Cubic VWSi from first principles

This crystal was built from VCoSi (F-43m; itself made from CoSi2 by substitution) by replacing Co by W.

How was it computed?
GPAW relaxed the cell in PBEsol, with GPAW's PBE PAW data sets, plane waves to 650 eV, Gaussian smearing of 0.1 eV. A copy was also relaxed with the machine-learned potential PET-OMat-S and r2SCAN (VASP).

Computing times, on virtual CPUs of a shared server
Method | k-points | One run
PBEsol (GPAW) | 12×12×12 | 70 s on 2 CPUs
r2SCAN (VASP) | 12×12×12 | not given
PET-OMat-S | n/a | under 1 s on 1 CPU
One run is the wall time to compute the 3-atom cell from scratch, at fixed geometry with those k-points, plus any analysis of its bands, orbitals and charges, which differs between methods.

A machine-learned potential finds that this structure, once disturbed, distorts and gains at least 731 meV per atom. The density of states is a broadened average over interpolated bands, and can be 20% or more from the value at the Fermi level itself. The Fermi velocity is from interpolated bands, which at times puts it 10 to 20% too low. Bulk VWSi was computed with parallel spins. At its relaxed geometry under PBEsol, the lower of two antiparallel starts ends about 35 meV per magnetic atom higher, and no other order was tried.

What does the calculation predict?
Property | Method and value
Formation energy (eV/atom) | PBEsol gives 0.569, PET-OMat-S gives 0.590, r2SCAN gives 0.518
Spin moment per atom (μB) | PBEsol gives 0.33, r2SCAN gives 0.38
Volume per atom (Å³) | PBEsol gives 16.71, PET-OMat-S gives 17.29, r2SCAN gives 17.00
Density of states at E_F (states/eV per atom) | PBEsol gives 0.84, r2SCAN gives 0.61
Mean Fermi velocity (10⁵ m/s) | PBEsol gives 3.1, r2SCAN gives 4.0

It has no band gap in PBEsol, and the states at the Fermi level are mainly V d and W d.

What is known of its stability?
At 0 K, PET-OMat-S finds it unstable against strain. In PBEsol it is unstable against its elements.

Where are the atoms?
The crystal is cubic (F-43m). Its primitive cell in POSCAR format:
VWSi
1.0
0 2.9268 2.9268
2.9268 0 2.9268
2.9268 2.9268 0
Si V W
1 1 1
Direct
0.25 0.25 0.25
0.75 0.75 0.75
0 0 0